Relaxed structures: TiPtSi2

Films of TiPtSi2 with (010) faces were cut to different thicknesses. Each has the bulk's composition, and bare surfaces. Indices refer to the conventional cell of the ordered crystal (P21/m). The in-plane lattice was held at the bulk's, and all atoms relaxed.

The (010) surface of TiPtSi2 (P21/m), 3.7 Å film, relaxed in PBEsol (Quantum ESPRESSO):
8
Lattice="5.9588 0.0007 0 -0.0828 5.5483 0 0 0 14.8505" pbc="T T F"
Pt 0.143 1.066 6.526
Si 1.517 4.705 6.549
Ti 2.767 1.687 6.634
Si 4.908 3.076 6.581
Ti 3.109 3.862 8.216
Si 4.359 0.844 8.302
Si 0.968 2.473 8.269
Pt 5.733 4.483 8.325

The (010) surface of TiPtSi2 (P21/m), 5.6 Å film, relaxed in PBEsol (Quantum ESPRESSO):
12
Lattice="5.9588 0.0007 0 -0.0828 5.5483 0 0 0 16.701" pbc="T T F"
Si 1.407 4.436 6.347
Ti 2.715 1.988 6.527
Si 5.018 3.105 6.452
Pt 0.174 0.995 6.648
Si 4.272 1.014 8.35
Si 0.997 2.406 8.35
Ti 3.076 3.983 8.35
Pt 5.769 4.437 8.35
Pt 0.174 0.995 10.053
Ti 2.715 1.988 10.174
Si 5.018 3.105 10.249
Si 1.407 4.436 10.354

The (010) surface of TiPtSi2 (P21/m), 7.4 Å film, relaxed in PBEsol (Quantum ESPRESSO):
16
Lattice="5.9588 0.0007 0 -0.0828 5.5483 0 0 0 18.5514" pbc="T T F"
Si 1.438 4.476 6.315
Ti 2.742 2.005 6.534
Si 5.093 3.134 6.517
Pt 0.27 1.021 6.601
Si 4.347 0.897 8.204
Ti 3.053 4.029 8.318
Si 1.06 2.356 8.417
Pt 5.888 4.456 8.416
Pt -0.012 1.093 10.136
Si 4.816 3.193 10.135
Ti 2.823 1.52 10.234
Si 1.529 4.652 10.347
Si 0.783 2.415 12.035
Ti 3.134 3.544 12.018
Pt 5.606 4.528 11.95
Si 4.438 1.073 12.236
